Relaxed structures: GaAlAsSb

Films of GaAlAsSb with (11-20) faces were cut to different thicknesses. Each has the bulk's composition, and bare surfaces. Indices refer to the conventional cell of the ordered crystal (R3m). The in-plane lattice was held at the bulk's, and all atoms relaxed.

The (11-20) surface of GaAlAsSb (R3m), 6.3 Å film, relaxed in PBEsol (VASP):
12
Lattice="7.2542 0.0024 0 -2.4211 6.8395 0 0 0 17.1913" pbc="T T F"
Sb 6.062 0.799 6.136
As 1.238 4.295 6.378
Al -0.933 3.317 6.895
Ga 1.324 6.674 6.982
Al 7.081 0.248 8.596
As 2.223 0.986 8.596
Ga 2.106 3.522 8.596
Sb 4.625 4.414 8.596
Ga 1.324 6.674 10.209
Al -0.933 3.317 10.296
As 1.238 4.295 10.813
Sb 6.062 0.799 11.055

The (11-20) surface of GaAlAsSb (R3m), 8.4 Å film, relaxed in PBEsol (VASP):
16
Lattice="7.2542 0.0024 0 -2.4211 6.8395 0 0 0 19.287" pbc="T T F"
Sb 6.034 0.824 6.005
As 1.245 4.283 6.463
Al -0.89 3.242 7.039
Ga 1.409 6.659 7.091
Al 7.191 0.168 8.334
As 2.28 0.939 8.626
Ga 2.2 3.456 8.587
Sb 4.699 4.378 8.725
Sb 5.909 0.958 10.562
Ga 3.411 0.036 10.7
As 1.07 4.358 10.661
Al 5.981 3.588 10.953
Ga 2.62 3.239 12.196
Al -2.1 6.662 12.248
As 2.456 0.864 12.824
Sb 4.823 4.244 13.282

The (11-20) surface of GaAlAsSb (R3m), 10.5 Å film, relaxed in PBEsol (VASP):
20
Lattice="7.2542 0.0024 0 -2.4211 6.8395 0 0 0 21.3827" pbc="T T F"
Sb 6.08 0.766 6.068
As 1.286 4.276 6.471
Al -0.857 3.231 6.95
Ga 1.424 6.643 7.119
Al -0.053 0.149 8.435
Ga 2.215 3.458 8.618
Sb 4.7 4.356 8.566
As 2.292 0.942 8.655
Ga 3.437 0.022 10.691
Sb 5.965 0.901 10.691
Al -1.204 3.544 10.691
As 1.13 4.336 10.691
As 2.292 0.942 12.728
Ga 2.215 3.458 12.765
Sb 4.7 4.356 12.817
Al -0.053 0.149 12.948
Ga 1.424 6.643 14.264
Al -0.857 3.231 14.433
As 1.286 4.276 14.912
Sb 6.08 0.766 15.314

The (11-20) surface of GaAlAsSb (R3m), 12.6 Å film, relaxed in PBEsol (VASP):
24
Lattice="7.2542 0.0024 0 -2.4211 6.8395 0 0 0 23.4783" pbc="T T F"
Sb 6.069 0.778 6.002
As 1.294 4.264 6.52
Al -0.852 3.207 6.991
Ga 1.449 6.644 7.131
Al -0.021 0.13 8.331
Sb 4.725 4.349 8.632
As 2.309 0.924 8.674
Ga 2.241 3.438 8.652
Sb 5.967 0.897 10.549
Ga 3.461 0.014 10.723
As 1.137 4.331 10.722
Al -1.194 3.523 10.773
Al 0.017 0.103 12.705
As 2.347 0.911 12.756
Ga 2.25 3.434 12.756
Sb 4.757 4.317 12.929
Ga 3.451 0.018 14.826
Sb 5.935 0.93 14.846
As 1.099 4.344 14.805
Al -1.231 3.55 15.147
Ga 2.659 3.224 16.348
Al -2.063 6.627 16.487
As 2.504 0.844 16.958
Sb 4.859 4.198 17.476
